Relaxed structures: LiCu2P2

Films of LiCu2P2 with (100) faces were cut to different thicknesses. Each has the bulk's composition, and bare surfaces. The in-plane lattice was held at the bulk's, and all atoms relaxed.

LiCu2P2 (I4/mmm), relaxed in PBE (GPAW):
{"group": "I4/mmm", "cell": {"a": 3.911, "c": 9.557}, "sites": [["Cu", "4d", 0, 0.5, 0.25], ["Li", "2a", 0, 0, 0], ["P", "4e", 0, 0, 0.387]]}

The (100) surface of LiCu2P2 (I4/mmm), 3.9 Å film, relaxed in PBE (GPAW):
10
Lattice="9.5573 0 0 0 3.9106 0 0 0 14.9496" pbc="T T F"
P 1.102 1.955 6.375
P 8.455 1.955 6.375
Cu 2.152 0 6.741
Cu 7.405 0 6.741
Li 4.779 1.955 6.983
Li 0 0 7.967
Cu 2.626 1.955 8.209
Cu 6.931 1.955 8.209
P 3.676 0 8.574
P 5.881 0 8.574

The (100) surface of LiCu2P2 (I4/mmm), 5.8 Å film, relaxed in PBE (GPAW):
15
Lattice="9.5573 0 0 0 3.9106 0 0 0 16.8993" pbc="T T F"
P 1.069 1.955 6.36
P 8.489 1.955 6.36
Cu 2.08 0 6.735
Cu 7.478 0 6.735
Li 4.779 1.955 7.063
Li 0 0 8.45
P 3.659 0 8.45
P 5.898 0 8.45
Cu 2.248 1.955 8.45
Cu 7.309 1.955 8.45
Li 4.779 1.955 9.836
Cu 2.08 0 10.164
Cu 7.478 0 10.164
P 1.069 1.955 10.54
P 8.489 1.955 10.54

The (100) surface of LiCu2P2 (I4/mmm), 7.8 Å film, relaxed in PBE (GPAW):
20
Lattice="9.5573 0 0 0 3.9106 0 0 0 18.8489" pbc="T T F"
P 1.073 1.955 6.362
P 8.484 1.955 6.362
Cu 2.082 0 6.706
Cu 7.475 0 6.706
Li 4.779 1.955 7.092
Li 0 0 8.433
P 3.679 0 8.427
P 5.878 0 8.427
Cu 2.336 1.955 8.415
Cu 7.222 1.955 8.415
Cu 2.443 0 10.434
Cu 7.114 0 10.434
P 1.1 1.955 10.422
Li 4.779 1.955 10.416
P 8.458 1.955 10.422
Li 0 0 11.756
Cu 2.697 1.955 12.142
Cu 6.861 1.955 12.142
P 3.705 0 12.487
P 5.852 0 12.487
